Tetragonal Ir2ZnGe from first principles

Ir2ZnGe was built from Pd2ZnGe (P4/mmm; itself made from PdIn by substitution) by replacing Pd by Ir.

How was it computed?
PBEsol: plane-wave DFT (GPAW), gave the structure
MACE-MPA-0: machine-learned potential, relaxed for itself
PBE: plane-wave DFT (VASP), relaxed for itself

Computing times, on virtual CPUs of a shared server
Method | k-points | One run
PBEsol (GPAW) | 12×12×6 | 4 min on 2 CPUs
PBE (VASP) | 12×12×6 | not given
r2SCAN (VASP) | 12×12×6 | not given
MACE-MPA-0 | n/a | under 1 s on 1 CPU
One run is the wall time to compute the 4-atom cell from scratch, at fixed geometry with those k-points, plus any analysis of its bands, orbitals and charges, which differs between methods.

The density of states is a broadened average over interpolated bands, and can be 20% or more from the value at the Fermi level itself. The Fermi velocity is from interpolated bands, which at times puts it 10 to 20% too low.

Where are the atoms?
The crystal is tetragonal (P4/mmm). Its primitive cell in extended XYZ format, in Å:
4
Lattice="3.0143 0 0 0 3.0143 0 0 0 6.0457" pbc="T T T"
Zn 0 0 3.023
Ge 0 0 0
Ir 1.507 1.507 1.478
Ir 1.507 1.507 4.568

What does the calculation predict?
Property | PBEsol | MACE-MPA-0 | PBE
Formation energy (eV/atom) | −0.187 | −0.185 | −0.157
Volume per atom (Å³) | 13.73 | 14.00 | 14.30
Bulk modulus (GPa) | n/a | 227 | n/a
Density of states at E_F (states/eV per atom) | 0.33 | n/a | 0.35
Highest phonon at Γ (cm⁻¹) | 252 | 216 | n/a
Mean Fermi velocity (10⁵ m/s) | 3.8 | n/a | 3.8

It has no band gap in PBEsol, and the states at the Fermi level are mainly Ir d.

What is known of its stability?
At 0 K, PBEsol finds no imaginary vibration at the zone centre.